Relaxed structures: In4GaAl3N8

One point defect at a time was put into In4GaAl3N8: N vacancy (site 6 of 8); Al vacancy (site 2 of 3). The perfect cell has 32 atoms. Its lattice was held, and the atoms relaxed.

In4GaAl3N8 (Cm), relaxed in r2SCAN:
{"group": "Cm", "cell": {"a": 22.355, "b": 3.316, "c": 5.797, "beta": 104.66}, "sites": [["Al", "2a", 0.2554, 0, 0.5891], ["Al", "2a", 0.3766, 0.5, 0.5462], ["Al", "2a", 0.4943, 0.5, 0.3336], ["Ga", "2a", 0.4958, 0, 0.8207], ["In", "2a", 0.1213, 0.5, 0.2934], ["In", "2a", 0.1232, 0, 0.7774], ["In", "2a", 0.252, 0.5, 0.0958], ["In", "2a", 0.3779, 0, 0.0423], ["N", "2a", 0.0189, 0.5, 0.1932], ["N", "2a", 0.0228, 0, 0.6787], ["N", "2a", 0.1541, 0.5, 0.9896], ["N", "2a", 0.1671, 0, 0.4915], ["N", "2a", 0.28, 0, 0.9218], ["N", "2a", 0.2873, 0.5, 0.4819], ["N", "2a", 0.4056, 0, 0.7122], ["N", "2a", 0.4079, 0.5, 0.2727]]}

In4GaAl3N8 (Cm), relaxed in PBEsol:
{"group": "Cm", "cell": {"a": 22.352, "b": 3.315, "c": 5.786, "beta": 104.68}, "sites": [["Al", "2a", 0.2553, 0, 0.5884], ["Al", "2a", 0.3766, 0.5, 0.5465], ["Al", "2a", 0.4946, 0.5, 0.333], ["Ga", "2a", 0.496, 0, 0.8214], ["In", "2a", 0.1211, 0.5, 0.2934], ["In", "2a", 0.123, 0, 0.7775], ["In", "2a", 0.2519, 0.5, 0.0958], ["In", "2a", 0.3778, 0, 0.0422], ["N", "2a", 0.0192, 0.5, 0.1925], ["N", "2a", 0.0229, 0, 0.6794], ["N", "2a", 0.1542, 0.5, 0.9897], ["N", "2a", 0.1668, 0, 0.4913], ["N", "2a", 0.28, 0, 0.9227], ["N", "2a", 0.2872, 0.5, 0.4817], ["N", "2a", 0.4057, 0, 0.7128], ["N", "2a", 0.408, 0.5, 0.2718]]}

In4GaAl3N8 (Cm), relaxed in r2SCAN+rVV10:
{"group": "Cm", "cell": {"a": 22.311, "b": 3.308, "c": 5.785, "beta": 104.65}, "sites": [["Al", "2a", 0.2554, 0, 0.5891], ["Al", "2a", 0.3766, 0.5, 0.5465], ["Al", "2a", 0.4943, 0.5, 0.3334], ["Ga", "2a", 0.4959, 0, 0.8209], ["In", "2a", 0.1211, 0.5, 0.2932], ["In", "2a", 0.1232, 0, 0.777], ["In", "2a", 0.2519, 0.5, 0.0963], ["In", "2a", 0.3779, 0, 0.0422], ["N", "2a", 0.0189, 0.5, 0.1928], ["N", "2a", 0.0229, 0, 0.6787], ["N", "2a", 0.1541, 0.5, 0.9896], ["N", "2a", 0.1671, 0, 0.491], ["N", "2a", 0.2799, 0, 0.9219], ["N", "2a", 0.2873, 0.5, 0.4822], ["N", "2a", 0.4056, 0, 0.7124], ["N", "2a", 0.4079, 0.5, 0.2727]]}

A neutral N vacancy (site 6 of 8) in In4GaAl3N8 (Cm), 32-atom cell, spin-polarized, relaxed in r2SCAN:
31
Lattice="0 6.6318 0 1.493 -3.3159 -5.6018 -11.1773 1.658 -0.052" pbc="T T T"
N -1.897 -1.684 -5.563
N -1.901 1.688 -5.575
N -4.87 0 -5.179
N -4.9 3.316 -5.194
Ga -9.862 -0.005 -4.681
Ga -9.82 3.317 -4.66
In -1.562 0.007 -4.365
In -1.576 3.312 -4.231
N -8.003 0.003 -4.039
N -7.846 3.312 -4.002
N 0.553 0.01 -3.804
N 0.591 3.303 -3.809
Al -5.451 3.314 -3.458
Al -4.808 -0.001 -3.314
Al -7.645 1.61 -3.087
Al -7.652 5.021 -3.089
N -2.989 -0.001 -2.756
N -5.742 1.622 -2.691
N -5.745 5.008 -2.695
Al -10.559 1.672 -1.913
Al -10.552 4.958 -1.919
In -2.26 1.772 -1.744
In -2.236 4.871 -1.735
N -8.716 1.685 -1.574
N -8.712 4.947 -1.568
N -0.102 1.652 -1.069
N -0.054 4.979 -1.049
In -5.431 1.658 -0.513
In -5.435 4.973 -0.519
In -8.421 6.634 -0.369
In -8.368 3.314 -0.268

A neutral N vacancy (site 6 of 8) in In4GaAl3N8 (Cm), 32-atom cell, spin-polarized, relaxed in PBEsol:
31
Lattice="0 6.6299 0 1.4927 -3.315 -5.5903 -11.1757 1.6575 -0.0522" pbc="T T T"
N -1.899 -1.683 -5.554
N -1.903 1.687 -5.563
N -4.871 0 -5.175
N -4.884 3.315 -5.187
Ga -9.866 -0.003 -4.673
Ga -9.829 3.316 -4.654
In -1.561 0.006 -4.358
In -1.575 3.313 -4.228
N -8.002 0.002 -4.034
N -7.887 3.311 -4.005
N 0.546 0.007 -3.8
N 0.581 3.305 -3.805
Al -5.352 3.313 -3.422
Al -4.805 -0.002 -3.307
Al -7.645 1.619 -3.086
Al -7.652 5.009 -3.088
N -2.981 -0.001 -2.75
N -5.734 1.623 -2.685
N -5.737 5.004 -2.689
Al -10.568 1.668 -1.908
Al -10.561 4.962 -1.913
In -2.26 1.773 -1.742
In -2.239 4.867 -1.733
N -8.718 1.678 -1.563
N -8.713 4.952 -1.557
N -0.115 1.653 -1.067
N -0.079 4.977 -1.052
In -5.428 1.662 -0.515
In -5.432 4.967 -0.52
In -8.368 3.313 -0.269
In -8.409 6.631 -0.347

A neutral N vacancy (site 6 of 8) in In4GaAl3N8 (Cm), 32-atom cell, spin-polarized, relaxed in r2SCAN+rVV10:
31
Lattice="0 6.616 0 1.4894 -3.308 -5.5898 -11.1553 1.654 -0.0534" pbc="T T T"
N -1.892 -1.681 -5.552
N -1.896 1.685 -5.563
N -4.86 0 -5.17
N -4.883 3.307 -5.182
Ga -9.847 -0.005 -4.673
Ga -9.806 3.31 -4.653
In -1.56 0.007 -4.354
In -1.579 3.305 -4.22
N -7.989 0.002 -4.033
N -7.848 3.304 -3.999
N 0.548 0.009 -3.796
N 0.584 3.296 -3.802
Al -5.404 3.306 -3.441
Al -4.798 -0.002 -3.308
Al -7.631 1.609 -3.085
Al -7.637 5.005 -3.087
N -2.984 -0.001 -2.748
N -5.728 1.618 -2.687
N -5.731 4.995 -2.691
Al -10.541 1.667 -1.91
Al -10.533 4.948 -1.916
In -2.257 1.771 -1.742
In -2.232 4.857 -1.732
N -8.699 1.679 -1.571
N -8.694 4.937 -1.565
N -0.106 1.648 -1.067
N -0.062 4.967 -1.048
In -5.418 1.656 -0.516
In -5.422 4.96 -0.521
In -8.401 6.618 -0.362
In -8.352 3.306 -0.268

A neutral Al vacancy (site 2 of 3) in In4GaAl3N8 (Cm), 32-atom cell, spin-polarized, relaxed in r2SCAN (doubtful: the cell, or its vacuum, may be too small for this result):
31
Lattice="0 6.6318 0 1.493 -3.3159 -5.6018 -11.1773 1.658 -0.052" pbc="T T T"
N -4.83 -0.007 -5.346
N -4.876 3.31 -5.245
Ga -9.918 -0.012 -4.709
Ga -9.828 3.324 -4.595
In -1.507 0.009 -4.459
In -1.57 3.317 -4.38
N -8.11 0.001 -4.116
N -7.94 3.315 -3.872
N 0.532 0 -3.78
N 0.535 3.313 -3.785
Al -4.62 -0.011 -3.51
Al -7.716 1.534 -3.058
Al -7.727 5.097 -3.058
N -2.903 -0.004 -2.868
N -2.905 3.342 -2.796
N -5.977 0.841 -2.545
N -5.985 5.784 -2.547
Al -10.566 1.648 -1.879
Al -10.582 4.982 -1.888
In -2.246 1.681 -1.746
In -2.217 4.97 -1.71
N -8.742 1.621 -1.502
N -8.756 5.009 -1.5
N -0.14 1.647 -1.091
N -0.107 4.983 -1.019
In -5.401 1.61 -0.595
In -5.409 5.007 -0.603
In -8.393 3.316 -0.283
In -8.41 6.63 -0.154
N -3.394 1.646 -0.017
N -3.411 4.996 -0.016

A neutral Al vacancy (site 2 of 3) in In4GaAl3N8 (Cm), 32-atom cell, spin-polarized, relaxed in PBEsol (doubtful: the cell, or its vacuum, may be too small for this result):
31
Lattice="0 6.6299 0 1.4927 -3.315 -5.5903 -11.1757 1.6575 -0.0522" pbc="T T T"
N -4.836 -0.007 -5.35
N -4.836 3.314 -5.09
Ga -9.917 -0.006 -4.709
Ga -9.816 3.318 -4.597
In -1.501 0.008 -4.474
In -1.536 3.313 -4.416
N -8.111 0.003 -4.114
N -7.948 3.314 -3.865
N 0.53 0 -3.782
N 0.542 3.313 -3.788
Al -4.627 -0.013 -3.513
Al -7.715 1.536 -3.048
Al -7.727 5.095 -3.047
N -2.897 -0.007 -2.886
N -2.864 3.337 -2.829
N -5.988 0.815 -2.523
N -5.997 5.808 -2.523
Al -10.571 1.641 -1.878
Al -10.586 4.988 -1.884
In -2.251 1.667 -1.763
In -2.226 4.977 -1.726
N -8.747 1.609 -1.482
N -8.758 5.021 -1.48
N -0.155 1.649 -1.1
N -0.134 4.979 -1.028
In -5.431 1.577 -0.563
In -5.445 5.044 -0.566
In -8.393 3.315 -0.286
In -8.338 6.63 -0.121
N -3.4 1.65 -0.043
N -3.422 4.986 -0.042

A neutral Al vacancy (site 2 of 3) in In4GaAl3N8 (Cm), 32-atom cell, spin-polarized, relaxed in r2SCAN+rVV10 (doubtful: the cell, or its vacuum, may be too small for this result):
31
Lattice="0 6.616 0 1.4894 -3.308 -5.5898 -11.1553 1.654 -0.0534" pbc="T T T"
N -4.819 -0.007 -5.342
N -4.853 3.302 -5.223
Ga -9.904 -0.012 -4.7
Ga -9.812 3.316 -4.587
In -1.502 0.01 -4.45
In -1.578 3.31 -4.364
N -8.098 0 -4.11
N -7.927 3.307 -3.865
N 0.532 -0.001 -3.77
N 0.527 3.305 -3.774
Al -4.607 -0.011 -3.51
Al -7.702 1.532 -3.054
Al -7.711 5.083 -3.053
N -2.896 -0.004 -2.862
N -2.93 3.335 -2.791
N -5.964 0.84 -2.546
N -5.971 5.769 -2.547
Al -10.546 1.643 -1.875
Al -10.561 4.971 -1.882
In -2.241 1.68 -1.745
In -2.213 4.957 -1.708
N -8.724 1.614 -1.497
N -8.736 5 -1.495
N -0.141 1.644 -1.088
N -0.11 4.97 -1.014
In -5.386 1.607 -0.602
In -5.395 4.994 -0.611
In -8.375 3.307 -0.282
In -8.38 6.615 -0.148
N -3.383 1.641 -0.017
N -3.402 4.986 -0.016
